Computed properties of Mg2LaNbO6 (C2/m)

This crystal was built from Ba2LaNbO6 (C2/m) by replacing Ba by Mg.

How was it computed?
The geometry is from PBE (VASP, 520 eV cutoff) under symmetry constraints. Single-point runs followed with the hybrid HSE06@PBE (GPAW) and SCAN (VASP). Values from the machine-learned potential MACE-MPA-0 follow a separate relaxation.

Computing times, on virtual CPUs of a shared server
Method | k-points | One run
PBE (VASP) | 5×5×5 | not given
SCAN (VASP) | 5×5×5 | not given
HSE06@PBE (GPAW) | 3×3×3 | 4.3 min on 4 CPUs
MACE-MPA-0 | n/a | under 1 s on 1 CPU
One run is the wall time to compute the 10-atom cell from scratch, at fixed geometry with those k-points, plus any analysis of its bands, orbitals and charges, which differs between methods.

An atom moved by 1.4 Å as the cell relaxed, so its bonds may not be those that it was built with. The cell's proportions changed by 33% as it relaxed. A machine-learned potential finds that this structure, once disturbed, distorts and gains at least 100 meV per atom.

What does the calculation predict?
Property | Method and value
Band gap (eV) | PBE gives 2.98, HSE06@PBE gives 4.66, SCAN gives 3.37
Formation energy (eV/atom) | PBE gives −2.800, MACE-MPA-0 gives −2.894
Volume per atom (Å³) | PBE gives 13.73, MACE-MPA-0 gives 13.90
Bulk modulus (GPa) | MACE-MPA-0 gives 119
Harmonic-mean electron mass (m_e) | PBE gives 0.718

In PBE the gap is indirect; the valence edge is mainly O p.

What is known of its stability?
At 0 K, MACE-MPA-0 finds it unstable, with imaginary vibration at the zone centre (down to 136i cm⁻¹).

Where are the atoms?
Monoclinic, C2/m (No. 12), with a = 10.980 Å, b = 5.411 Å, c = 5.231 Å, β = 117.9°
O 4i (0.3647, 0, 0.588), 8j (0.3860, 0.253, 0.080)
Nb 2b (0, 1/2, 0)
Mg 4i (0.2654, 0, 0.165)
La 2c (0, 0, 1/2)

La has 4 O at 2.37 Å; Mg has 5 O at 1.95 to 2.09 Å; Nb has 6 O at 1.96 to 2.03 Å.